Mo2Ni4Al3Ga3 (I4/mmm)

This crystal was modelled from VNi2Al3 (P4/mmm) by replacing 50% of the Al by Ga in an ordered pattern, then replacing V by Mo.

How was it computed?
The DFT code relaxed the cell in r2SCAN, with the DFT code's soft PAW datasets, plane waves to 500 eV, Gaussian smearing of 0.1 eV. A copy was also relaxed with PBEsol and the machine-learned potential MACE-MPA-0.

Computing times, on virtual CPUs of a shared AMD EPYC server
Method | k-points | One run
r2SCAN | 9×9×9 | 2.1 min on 1 CPU
PBEsol | 9×9×9 | 69 s on 1 CPU
r2SCAN+rVV10 | 9×9×9 | 1.7 min on 1 CPU
MACE-MPA-0 | n/a | under 1 s on 1 CPU
One run is the wall time to compute the 12-atom cell from scratch, at fixed geometry with those k-points, plus any analysis of its bands, orbitals and charges, which differs between methods.

The properties listed below are for a state with no moment on Ni. The density of states is a broadened average over interpolated bands, and can be 20% or more from the value at the Fermi level itself.

What does the calculation predict?
Property | Method and value
Formation energy (eV/atom) | r2SCAN gives −0.357, PBEsol gives −0.368, MACE-MPA-0 gives −0.352
Volume per atom (Å³) | r2SCAN gives 12.88, PBEsol gives 12.78, MACE-MPA-0 gives 13.16
Bulk modulus (GPa) | PBEsol gives 183
Density of states within 0.4 eV of E_F (states/eV per atom) | r2SCAN gives 0.46, PBEsol gives 0.52
Shear modulus (GPa) | PBEsol gives 61

It has no band gap in r2SCAN, and the states at the Fermi level are mainly Mo d and Ni d.

What is known of its stability?
At 0 K, r2SCAN finds no imaginary vibration at the zone centre, though MACE-MPA-0 finds it unstable, with imaginary vibration at the zone centre (down to 92i cm⁻¹).

Where are the atoms?
data_Mo2Ni4Al3Ga3
_symmetry_space_group_name_H-M 'I4/mmm'
_symmetry_Int_Tables_number 139
_cell_length_a 3.895
_cell_length_b 3.895
_cell_length_c 20.373
_cell_angle_alpha 90
_cell_angle_beta 90
_cell_angle_gamma 90
loop_
_atom_site_label
_atom_site_fract_x
_atom_site_fract_y
_atom_site_fract_z
Ga1 0 0 0.5
Al1 0 0 0
Al2 0 0 0.3502
Ga2 0 0 0.1517
Mo1 0 0.5 0.25
Ni1 0 0.5 0.0748